Relaxed structures: La2Hf2O5Se2

In La2Hf2O5Se2, every Hf atom was replaced by Ti or Sn. Each began in the structure of La2Hf2O5Se2, and the atoms and the lattice relaxed within its symmetry.

La2Hf2O5Se2 (I4/mmm), relaxed in OFR2 (VASP):
{"group": "I4/mmm", "cell": {"a": 4.032, "c": 24.468}, "sites": [["Hf", "4e", 0, 0, 0.0787], ["La", "4e", 0, 0, 0.3352], ["O", "2a", 0, 0, 0], ["O", "8g", 0, 0.5, 0.0991], ["Se", "4e", 0, 0, 0.2045]]}

La2Ti2O5Se2 (I4/mmm), relaxed in PBEsol (VASP):
{"group": "I4/mmm", "cell": {"a": 3.911, "c": 23.851}, "sites": [["La", "4e", 0, 0, 0.3413], ["O", "2a", 0, 0, 0], ["O", "8g", 0, 0.5, 0.0919], ["Se", "4e", 0, 0, 0.203], ["Ti", "4e", 0, 0, 0.0752]]}

La2Sn2O5Se2 (I4/mmm), relaxed in PBEsol (VASP):
{"group": "I4/mmm", "cell": {"a": 4.054, "c": 24.449}, "sites": [["La", "4e", 0, 0, 0.3357], ["O", "2a", 0, 0, 0], ["O", "8g", 0, 0.5, 0.1015], ["Se", "4e", 0, 0, 0.204], ["Sn", "4e", 0, 0, 0.0786]]}

La2Sn2O5Se2 (I4/mmm), relaxed in OFR2 (VASP):
{"group": "I4/mmm", "cell": {"a": 4.049, "c": 24.512}, "sites": [["La", "4e", 0, 0, 0.3356], ["O", "2a", 0, 0, 0], ["O", "8g", 0, 0.5, 0.1012], ["Se", "4e", 0, 0, 0.2037], ["Sn", "4e", 0, 0, 0.0784]]}

La2Ti2O5Se2 (I4/mmm), held on the lattice of La2Hf2O5Se2, relaxed in r2SCAN (VASP):
{"group": "I4/mmm", "cell": {"a": 4.051, "c": 24.746}, "sites": [["La", "4e", 0, 0, 0.3491], ["O", "2a", 0, 0, 0], ["O", "8g", 0, 0.5, 0.0878], ["Se", "4e", 0, 0, 0.1937], ["Ti", "4e", 0, 0, 0.073]]}

La2Ti2O5Se2 (I4/mmm), held on the lattice of La2Hf2O5Se2, relaxed in PBEsol (VASP):
{"group": "I4/mmm", "cell": {"a": 4.032, "c": 24.409}, "sites": [["La", "4e", 0, 0, 0.3476], ["O", "2a", 0, 0, 0], ["O", "8g", 0, 0.5, 0.0891], ["Se", "4e", 0, 0, 0.1957], ["Ti", "4e", 0, 0, 0.0742]]}
